Relaxed structures: WMoN2

Shear strain was applied to WMoN2 between [0001] and [1-100]. The strain is the decrease of the right angle between them, in hundredths of a radian. Only the atoms relaxed in the strained cells.

WMoN2 (P-3m1), +0.75% shear strain between [0001] and [1-100], relaxed in PBE (VASP):
{"group": "C2/m", "cell": {"a": 4.947, "b": 2.856, "c": 5.754, "beta": 90.43}, "sites": [["Mo", "2c", 0, 0, 0.5], ["N", "4i", 0.1665, 0.5, 0.7514], ["W", "2a", 0, 0, 0]]}

WMoN2 (P-3m1), +2.25% shear strain between [0001] and [1-100], relaxed in PBE (VASP):
{"group": "C2/m", "cell": {"a": 4.947, "b": 2.856, "c": 5.755, "beta": 91.29}, "sites": [["Mo", "2c", 0, 0, 0.5], ["N", "4i", 0.1662, 0.5, 0.7515], ["W", "2a", 0, 0, 0]]}
